Relaxed structures: MgGeN2

In MgGeN2, every Ge atom was replaced by Si or Sn. Each began in the structure of MgGeN2, and the atoms and the lattice relaxed within its symmetry.

MgSnN2 (P3m1), held on the lattice of MgGeN2, relaxed in PBE (VASP):
{"group": "P3m1", "cell": {"a": 3.243, "c": 5.405}, "sites": [["Mg", "1a", 0, 0, 0.4914], ["N", "1a", 0, 0, 0.8643], ["N", "1c", "2/3", "1/3", 0.3828], ["Sn", "1c", "2/3", "1/3", 0.0214]]}
